Crystal record: Pb3CGe2 (P-4m2)

This crystal was built from Si3CGe2 (P-4m2; itself made from SiGe by substitution) by replacing Si by Pb.

How was it computed?
Structure relaxed by r2SCAN in the program VASP. Also run on that structure: the hybrid HSE06 (VASP). Relaxed separately: PBEsol (VASP).

Computing times, on virtual CPUs of a shared AMD EPYC server
Method | k-points | One run
r2SCAN (VASP) | 7×7×2 | not given
r2SCAN (GPAW) | 7×7×2 | 15 min on 8 CPUs
PBEsol (VASP) | 7×7×2 | not given
r2SCAN+D3(BJ) (VASP) | 7×7×2 | not given
r2SCAN-L (VASP) | 7×7×2 | not given
HSE06 (VASP) | 8×8×2 | not given
One run is the wall time to compute the 12-atom cell from scratch, at fixed geometry with those k-points, plus any analysis of its bands, orbitals and charges, which differs between methods. HSE06 (VASP) takes its exact exchange from every second k-point along each axis.

The formation energy's elemental references include diamond-cubic C. HSE06 tends to make a metal's bands too wide and its moments too large, so a GGA is often nearer to measurement. The density of states is a broadened average over interpolated bands, and can be 20% or more from the value at the Fermi level itself.

Where are the atoms?
data_Pb3CGe2
_symmetry_space_group_name_H-M 'P-4m2'
_symmetry_Int_Tables_number 115
_cell_length_a 4.223
_cell_length_b 4.223
_cell_length_c 18.317
_cell_angle_alpha 90
_cell_angle_beta 90
_cell_angle_gamma 90
loop_
_atom_site_label
_atom_site_fract_x
_atom_site_fract_y
_atom_site_fract_z
C1 0.5 0.5 0.1579
Pb1 0 0.5 0.2228
Pb2 0.5 0 0.0908
Pb3 0.5 0 0.4072
Ge1 0 0 0
Ge2 0 0 0.3168
Ge3 0.5 0.5 0.5

What does the calculation predict?
Property | Method and value
Formation energy (eV/atom) | r2SCAN gives 0.738, PBEsol gives 0.804
Volume per atom (Å³) | r2SCAN gives 27.22, PBEsol gives 26.83
Density of states within 0.4 eV of E_F (states/eV per atom) | r2SCAN gives 0.24, HSE06 gives 0.17, PBEsol gives 0.28

It has no band gap in r2SCAN, and the states at the Fermi level are mainly Ge p and Pb p. It has none in HSE06 either.

What is known of its stability?
At 0 K, the machine-learned potential MACE-MPA-0 finds no imaginary vibration in a supercell of 48 atoms. In r2SCAN it is unstable against its elements.